Relaxed structures: LaTaN2F2

Films of LaTaN2F2 with (110) faces were cut to different thicknesses. Each has the bulk's composition, and bare surfaces. Indices refer to the conventional cell of the ordered crystal (Cmc21). The in-plane lattice was held at the bulk's, and all atoms relaxed.

The (110) surface of LaTaN2F2 (Cmc21), 3.7 Å film, relaxed in PBE (Quantum ESPRESSO):
12
Lattice="6.2059 0 0 0 7.7717 0 0 0 16.2414" pbc="T T F"
F 3.722 7.178 5.483
F 1.095 4.104 6.912
Ta 4.102 6.652 7.281
La 5.561 2.625 7.447
N 4.31 4.801 7.484
N 5.621 0.007 7.87
N 2.519 6.813 8.371
N 1.207 2.019 8.758
La 2.458 4.195 8.794
Ta 0.999 0.168 8.96
F 4.198 2.716 9.329
F 0.619 7.413 10.759

The (110) surface of LaTaN2F2 (Cmc21), 7.5 Å film, relaxed in PBE (Quantum ESPRESSO):
24
Lattice="6.2059 0 0 0 7.7717 0 0 0 19.9734" pbc="T T F"
N 0.989 1.457 6.492
La 5.507 2.918 7.01
N 3.911 4.733 7.616
F 3.126 7.327 7.727
F 0.371 5.429 7.865
F 5.42 0.422 8.111
Ta 1.632 1.125 8.171
Ta 4.76 6.217 8.334
F 3.393 2.098 8.352
N 0.649 2.607 8.941
La 2.323 4.399 9.355
N 1.224 7.605 9.848
N 4.327 6.035 10.125
La 5.426 1.47 10.618
N 3.752 3.261 11.032
F 0.29 3.771 11.622
Ta 1.657 7.423 11.639
Ta 4.735 4.743 11.802
F 2.317 5.446 11.862
F 3.474 0.439 12.108
F 0.023 6.313 12.247
N 0.808 1.135 12.358
La 2.404 2.95 12.963
N 4.092 4.411 13.481
